Trigonal CoRu3Si8 from first principles

CoRu3Si8 was built from CoNi3Si8 (R-3m; itself made from NiSi2 by substitution) by replacing Ni by Ru.

How was it computed?
The geometry is from PBE (VASP, 450 eV cutoff) under symmetry constraints. Values from the machine-learned potential PET-OMat-S follow a separate relaxation.

Computing times, on virtual CPUs of a shared server
Method | k-points | One run
PBE (VASP) | 9×9×9 | 3.7 min on 2 CPUs
PET-OMat-S | n/a | under 1 s on 1 CPU
One run is the wall time to compute the 12-atom cell from scratch, at fixed geometry with those k-points, plus any analysis of its bands, orbitals and charges, which differs between methods.

A machine-learned potential finds that this structure, once disturbed, distorts and gains at least 43 meV per atom. The density of states is a broadened average over interpolated bands, and can be 20% or more from the value at the Fermi level itself. The properties listed below are for a state with no moment on Co.

Where are the atoms?
The crystal is trigonal (R-3m). Its primitive cell in fractional coordinates:
a, b, c = 3.77, 3.77, 14.332 Å; α, β, γ = 97.56°, 90°, 60°
Si 0.8064 0.3871 0.5807
Si 0.9465 0.1069 0.1604
Si 0.5587 0.8825 0.3238
Si 0.6873 0.6254 0.938
Si 0.3127 0.3746 0.062
Si 0.4413 0.1175 0.6762
Si 0.0535 0.8931 0.8396
Si 0.1936 0.6129 0.4193
Co 0 0 0
Ru 0.7477 0.5046 0.7568
Ru 0.5 0 0.5
Ru 0.2523 0.4954 0.2432

What does the calculation predict?
Formation energy (eV/atom): PBE gives −0.317, PET-OMat-S gives −0.322
Volume per atom (Å³): PBE gives 14.53, PET-OMat-S gives 14.65
Bulk modulus (GPa): PET-OMat-S gives 166
Density of states within 0.4 eV of E_F (states/eV per atom): PBE gives 0.42

It has no band gap in PBE.

What is known of its stability?
At 0 K, PET-OMat-S finds it unstable, with imaginary vibration in a supercell of 48 atoms (down to 145i cm⁻¹).